Relaxed structures: ZrNiCuAl

One point defect at a time was put into ZrNiCuAl: Ni vacancy; Zr-on-Cu antisite. The perfect cell has 32 atoms. Its lattice was held, and the atoms relaxed.

A neutral Ni vacancy in ZrNiCuAl (P-3m1), 32-atom cell, relaxed in r2SCAN:
{"group": "P3m1", "cell": {"a": 8.281, "c": 8.021}, "sites": [["Al", "1c", "2/3", "1/3", 0.0078], ["Al", "1c", "2/3", "1/3", 0.4971], ["Al", "3d", 0.1649, 0.3297, 0.9978], ["Al", "3d", 0.1669, 0.3338, 0.4932], ["Cu", "1a", 0, 0, 0.5825], ["Cu", "1b", "1/3", "2/3", 0.4319], ["Cu", "3d", 0.0017, 0.5009, 0.5877], ["Cu", "3d", 0.3373, 0.1686, 0.412], ["Ni", "1a", 0, 0, 0.9146], ["Ni", "3d", 0.3351, 0.1675, 0.0825], ["Ni", "3d", 0.5021, 0.0042, 0.9168], ["Zr", "1a", 0, 0, 0.2389], ["Zr", "1b", "1/3", "2/3", 0.7839], ["Zr", "3d", 0.0093, 0.5047, 0.2393], ["Zr", "3d", 0.3349, 0.1675, 0.757]]}

A neutral Ni vacancy in ZrNiCuAl (P-3m1), 32-atom cell, relaxed in PBEsol:
{"group": "P3m1", "cell": {"a": 8.26, "c": 7.932}, "sites": [["Al", "1b", "1/3", "2/3", 0.5045], ["Al", "1b", "1/3", "2/3", 0.9905], ["Al", "3d", 0.3334, 0.1667, 0.5052], ["Al", "3d", 0.3357, 0.1679, 0.0022], ["Cu", "1a", 0, 0, 0.5689], ["Cu", "1c", "2/3", "1/3", 0.4159], ["Cu", "3d", 0.0037, 0.5018, 0.5892], ["Cu", "3d", 0.1659, 0.3318, 0.4121], ["Ni", "1c", "2/3", "1/3", 0.0858], ["Ni", "3d", 0.0016, 0.5008, 0.9167], ["Ni", "3d", 0.1691, 0.3383, 0.0845], ["Zr", "1a", 0, 0, 0.2169], ["Zr", "1c", "2/3", "1/3", 0.7607], ["Zr", "3d", 0.0018, 0.5009, 0.2432], ["Zr", "3d", 0.1614, 0.3228, 0.7606]]}

A neutral Zr-on-Cu antisite in ZrNiCuAl (P-3m1), 32-atom cell, relaxed in r2SCAN:
{"group": "P3m1", "cell": {"a": 8.281, "c": 8.021}, "sites": [["Al", "1c", "2/3", "1/3", 0.5106], ["Al", "1c", "2/3", "1/3", 0.9851], ["Al", "3d", 0.1606, 0.3213, 0.512], ["Al", "3d", 0.1686, 0.3372, 0.0078], ["Cu", "1a", 0, 0, 0.592], ["Cu", "3d", 0.333, 0.1665, 0.4161], ["Cu", "3d", 0.5005, 0.0011, 0.5872], ["Ni", "1a", 0, 0, 0.9223], ["Ni", "1b", "1/3", "2/3", 0.0746], ["Ni", "3d", 0.333, 0.1665, 0.0815], ["Ni", "3d", 0.5007, 0.0013, 0.9115], ["Zr", "1a", 0, 0, 0.2422], ["Zr", "1b", "1/3", "2/3", 0.3816], ["Zr", "1b", "1/3", "2/3", 0.7565], ["Zr", "3d", 0.3309, 0.1655, 0.7611], ["Zr", "3d", 0.5133, 0.0267, 0.2345]]}

A neutral Zr-on-Cu antisite in ZrNiCuAl (P-3m1), 32-atom cell, relaxed in PBEsol:
{"group": "P3m1", "cell": {"a": 8.26, "c": 7.932}, "sites": [["Al", "1b", "1/3", "2/3", 0.0155], ["Al", "1b", "1/3", "2/3", 0.4877], ["Al", "3d", 0.3297, 0.1648, 0.9917], ["Al", "3d", 0.3441, 0.1721, 0.488], ["Cu", "1c", "2/3", "1/3", 0.4082], ["Cu", "3d", 0.1673, 0.3346, 0.4119], ["Cu", "3d", 0.5003, 0.0007, 0.5842], ["Ni", "1a", 0, 0, 0.9284], ["Ni", "1c", "2/3", "1/3", 0.079], ["Ni", "3d", 0.1675, 0.335, 0.0893], ["Ni", "3d", 0.5006, 0.0011, 0.9176], ["Zr", "1a", 0, 0, 0.2447], ["Zr", "1a", 0, 0, 0.6216], ["Zr", "1c", "2/3", "1/3", 0.7573], ["Zr", "3d", 0.1804, 0.3608, 0.7637], ["Zr", "3d", 0.5016, 0.0032, 0.2395]]}
